Relaxed structures: GeO2

In GeO2, one Ge atom in 8 was replaced by Al, In or Sb. All runs used one cell of 24 atoms, in which the atoms and the lattice relaxed.

Al substituting for Ge in GeO2 (P42/mnm), 1 in 8, relaxed in PBEsol (Quantum ESPRESSO):
{"group": "Immm", "cell": {"a": 6.24, "b": 6.278, "c": 11.522}, "sites": [["Al", "2d", 0, 0.5, 0], ["Ge", "2b", 0, 0.5, 0.5], ["Ge", "4i", 0, 0, 0.1226], ["Ge", "4i", 0, 0, 0.3739], ["Ge", "4j", 0, 0.5, 0.2473], ["O", "4g", 0, 0.1955, 0], ["O", "4h", 0, 0.1942, 0.5], ["O", "8l", 0, 0.1943, 0.2485], ["O", "8m", 0.1932, 0.5, 0.3748], ["O", "8m", 0.1961, 0.5, 0.1251]]}

In substituting for Ge in GeO2 (P42/mnm), 1 in 8, relaxed in PBEsol (Quantum ESPRESSO):
{"group": "Immm", "cell": {"a": 6.318, "b": 6.414, "c": 11.73}, "sites": [["Ge", "2b", 0, 0.5, 0.5], ["Ge", "4i", 0, 0, 0.1232], ["Ge", "4i", 0, 0, 0.3712], ["Ge", "4j", 0, 0.5, 0.2535], ["In", "2d", 0, 0.5, 0], ["O", "4g", 0, 0.1812, 0], ["O", "4h", 0, 0.1897, 0.5], ["O", "8l", 0, 0.1943, 0.2465], ["O", "8m", 0.1913, 0.5, 0.3769], ["O", "8m", 0.2054, 0.5, 0.14]]}
